Computed properties of GaB3N2As2 (P3m1)

This crystal was modelled from AlB3N2P2 (P3m1; itself made from BN by substitution) by replacing Al by Ga, then replacing P by As.

PBEsol: plane-wave DFT (VASP), gave the structure
PET-OMAD-S: machine-learned potential, relaxed for itself

Computing times, on virtual CPUs of a shared server
Method | k-points | One run
PBEsol (VASP) | 14×14×4 | 2.3 min on 1 CPU
PET-OMAD-S | n/a | under 1 s on 1 CPU
One run is the wall time to compute the 8-atom cell from scratch, at fixed geometry with those k-points, plus any analysis of its bands, orbitals and charges, which differs between methods.

A machine-learned potential finds that this structure, once disturbed, distorts and gains at least 209 meV per atom.

Formation energy (eV/atom): PBEsol gives −0.039, PET-OMAD-S gives −0.053
Volume per atom (Å³): PBEsol gives 11.17, PET-OMAD-S gives 11.15
Bulk modulus (GPa): PET-OMAD-S gives 169

It has no band gap in PBEsol.

At 0 K, PET-OMAD-S finds it unstable, with imaginary vibration in a supercell of 32 atoms (down to 297i cm⁻¹).

The crystal is trigonal (P3m1). Its primitive cell in POSCAR format:
GaB3N2As2
1.0
3.1511 0 0
-1.5755 2.7289 0
0 0 10.394
B N Ga As
3 2 1 2
Direct
0 0 0.4979
0.6667 0.3333 0.2204
0.6667 0.3333 0.7707
0.6667 0.3333 0.0697
0 0 0.8154
0 0 0.0037
0 0 0.301
0.6667 0.3333 0.5713

Ga has 4 N at 1.94 to 1.96 Å.